Relaxed structures: Mo2STe3

In Mo2STe3, every Mo atom was replaced by Ti, W or Re. Each began in the structure of Mo2STe3, and the atoms and the lattice relaxed within its symmetry.

Mo2STe3 (P3m1), relaxed in rVV10 (Quantum ESPRESSO):
{"group": "P3m1", "cell": {"a": 3.509, "c": 13.736}, "sites": [["Mo", "1a", 0, 0, 0.7579], ["Mo", "1c", "2/3", "1/3", 0.2308], ["S", "1a", 0, 0, 0.1256], ["Te", "1a", 0, 0, 0.3692], ["Te", "1c", "2/3", "1/3", 0.622], ["Te", "1c", "2/3", "1/3", 0.8944]]}

Mo2STe3 (P3m1), relaxed in optB88-vdW (CP2K):
{"group": "P3m1", "cell": {"a": 3.501, "c": 13.861}, "sites": [["Mo", "1a", 0, 0, 0.7581], ["Mo", "1c", "2/3", "1/3", 0.231], ["S", "1a", 0, 0, 0.1269], ["Te", "1a", 0, 0, 0.3671], ["Te", "1c", "2/3", "1/3", 0.6244], ["Te", "1c", "2/3", "1/3", 0.8924]]}

Ti2STe3 (P3m1), relaxed in optB88-vdW (CP2K):
{"group": "P3m1", "cell": {"a": 3.676, "c": 13.607}, "sites": [["S", "1a", 0, 0, 0.1326], ["Te", "1a", 0, 0, 0.3667], ["Te", "1c", "2/3", "1/3", 0.6255], ["Te", "1c", "2/3", "1/3", 0.8923], ["Ti", "1a", 0, 0, 0.7588], ["Ti", "1c", "2/3", "1/3", 0.2242]]}

W2STe3 (P3m1), relaxed in rev-vdW-DF2 (VASP):
{"group": "P3m1", "cell": {"a": 3.438, "c": 13.675}, "sites": [["S", "1a", 0, 0, 0.1262], ["Te", "1a", 0, 0, 0.3706], ["Te", "1c", "2/3", "1/3", 0.6207], ["Te", "1c", "2/3", "1/3", 0.8931], ["W", "1a", 0, 0, 0.7567], ["W", "1c", "2/3", "1/3", 0.2327]]}

W2STe3 (P3m1), relaxed in optB88-vdW (CP2K):
{"group": "P3m1", "cell": {"a": 3.49, "c": 13.926}, "sites": [["S", "1a", 0, 0, 0.1277], ["Te", "1a", 0, 0, 0.3669], ["Te", "1c", "2/3", "1/3", 0.6243], ["Te", "1c", "2/3", "1/3", 0.8918], ["W", "1a", 0, 0, 0.7579], ["W", "1c", "2/3", "1/3", 0.2313]]}

Re2STe3 (P3m1), unstable to distortion according to a learned potential, relaxed in rVV10 (Quantum ESPRESSO):
{"group": "P3m1", "cell": {"a": 3.564, "c": 13.313}, "sites": [["Re", "1a", 0, 0, 0.759], ["Re", "1c", "2/3", "1/3", 0.2277], ["S", "1a", 0, 0, 0.129], ["Te", "1a", 0, 0, 0.3679], ["Te", "1c", "2/3", "1/3", 0.6221], ["Te", "1c", "2/3", "1/3", 0.8944]]}

Re2STe3 (P3m1), unstable to distortion according to a learned potential, relaxed in optB88-vdW (CP2K):
{"group": "P3m1", "cell": {"a": 3.561, "c": 13.364}, "sites": [["Re", "1a", 0, 0, 0.7591], ["Re", "1c", "2/3", "1/3", 0.2279], ["S", "1a", 0, 0, 0.1306], ["Te", "1a", 0, 0, 0.3649], ["Te", "1c", "2/3", "1/3", 0.6252], ["Te", "1c", "2/3", "1/3", 0.8921]]}

Ti2STe3 (P3m1), held on the lattice of Mo2STe3, relaxed in rev-vdW-DF2 (VASP):
{"group": "P3m1", "cell": {"a": 3.439, "c": 13.608}, "sites": [["S", "1a", 0, 0, 0.1277], ["Te", "1a", 0, 0, 0.371], ["Te", "1c", "2/3", "1/3", 0.6186], ["Te", "1c", "2/3", "1/3", 0.8983], ["Ti", "1a", 0, 0, 0.758], ["Ti", "1c", "2/3", "1/3", 0.2264]]}

Ti2STe3 (P3m1), held on the lattice of Mo2STe3, relaxed in optB88-vdW (CP2K):
{"group": "P3m1", "cell": {"a": 3.502, "c": 13.862}, "sites": [["S", "1a", 0, 0, 0.1294], ["Te", "1a", 0, 0, 0.3668], ["Te", "1c", "2/3", "1/3", 0.6235], ["Te", "1c", "2/3", "1/3", 0.896], ["Ti", "1a", 0, 0, 0.7597], ["Ti", "1c", "2/3", "1/3", 0.2247]]}
